Tetragonal Li2InAsS4 from first principles

This crystal was built from Li2TlAsS4 (I-42m) by replacing Tl by In.

How was it computed?
Structure relaxed by r2SCAN in the program VASP. Also run on that structure: the hybrid HSE06 (VASP).

Computing times, on virtual CPUs of a shared Intel Xeon server
Method | k-points | One run
r2SCAN (VASP) | 6×6×6 | not given
SCAN (GPAW) | 6×6×6 | 4.8 min on 2 CPUs
OFR2 (VASP) | 6×6×6 | not given
HSE06 (VASP) | 3×3×3 | not given
DD-r2SCANH (VASP) | 3×3×3 | not given
One run is the wall time to compute the 8-atom cell from scratch, at fixed geometry with those k-points, plus any analysis of its bands, orbitals and charges, which differs between methods. One run of DD-r2SCANH (VASP) leaves out the run for its permittivity.

The formation energy's elemental references include the S8 molecule. A mobility here is the drift mobility that phonons alone allow, with no impurities, defects or alloy disorder; a Hall mobility can be 0.6 to 2 times that. It is from the Boltzmann equation at the r2SCAN geometry, with bands fitted to a separate HSE06 run and spin–orbit coupling added. The phonons and couplings are PBEsol's, as the program for them takes no meta-GGA. The phonons are adjusted to match the speeds of sound and zone-centre vibrations of r2SCAN (VASP), and PBEsol's permittivity is lowered by a rule tuned to measured ones. In tests with r2SCAN the mobility was 0.7 to 1.2 times the highest measured one for the purest crystals (Si, Ge, GaAs and InP). Across 33 crystals this ratio was typically 1.3, as it was with PBEsol, and between 0.8 and 5 in four cases out of five. A change of under about 10% can be numerical.

Where are the atoms?
The crystal is tetragonal (I-42m). Its primitive cell in extended XYZ format, in Å:
8
Lattice="-3.3017 3.3017 4.0139 3.3017 -3.3017 4.0139 3.3017 3.3017 -4.0139" pbc="T T T"
Li 0 3.302 2.007
Li 3.302 0 2.007
S 1.292 1.292 2.818
S 1.292 -1.292 5.21
S 2.01 2.01 -1.196
S -1.292 1.292 5.21
As 0 0 4.014
In 0 0 0

What does the calculation predict?
Method | Band gap (eV) | Formation energy (eV/atom) | Volume per atom (Å³) | Hole mobility at 300 K (mean over directions), in cm²/(V s)
r2SCAN | 1.10 | −0.728 | 21.88 | 11.8
HSE06 | 1.58 | n/a | n/a | n/a

In r2SCAN the gap is indirect; the valence edge is mainly S p and In s; the conduction edge is mainly S p and As s. In VASP, PBEsol gives a band gap of 0.58 eV (while in Quantum ESPRESSO it gives 0.49 eV). LDA in the program GPAW disagrees on the band gap, giving 0.37 eV. PBEsol in the program Quantum ESPRESSO disagrees on the band gap, giving 0.49 eV.

What is known of its stability?
At 0 K, r2SCAN finds no imaginary vibration at the zone centre.